As2Sb2Se3Te3 (C2/m)

As2Sb2Se3Te3 was built from Bi2Sb2Se3Te3 (C2/m; itself made from Sb2Te3 by substitution) by replacing Bi by As.

We optimised the atoms and lattice with plane-wave PBEsol in GPAW, keeping the symmetry. For comparison we relaxed it with the machine-learned potential MACE-MPA-0.

Computing times, on virtual CPUs of a shared server
Method | k-points | One run
PBEsol (GPAW) | 7×4×7 | 4.4 min on 8 CPUs
SCAN (VASP) | 7×4×7 | not given
MACE-MPA-0 | n/a | under 1 s on 1 CPU
One run is the wall time to compute the 10-atom cell from scratch, at fixed geometry with those k-points, plus any analysis of its bands, orbitals and charges, which differs between methods.

A machine-learned potential finds that this structure, once disturbed, distorts and gains at least 18 meV per atom.

{"space_group": "C2/m (No. 12)", "abc_angstrom": [19.918, 4.011, 6.923], "angles": [90, 93.62, 90], "sites": [["Se", "4i", 0.3408, 0, 0.6556], ["Se", "2b", 0, 0.5, 0], ["Sb", "4i", 0.4035, 0, 0.3059], ["Te", "4i", 0.8148, 0, 0.1078], ["Te", "2c", 0, 0, 0.5], ["As", "4i", 0.0903, 0, 0.1817]]}

Sb has 2 Se at 2.79 to 2.95 and 4 Te at 2.95 to 3.03 Å.

Property | PBEsol | MACE-MPA-0
Formation energy (eV/atom) | n/a | −0.100
Volume per atom (Å³) | 27.60 | 30.57

It has no band gap in PBEsol.

At 0 K, MACE-MPA-0 finds it unstable, with imaginary vibration at the zone centre (down to 105i cm⁻¹).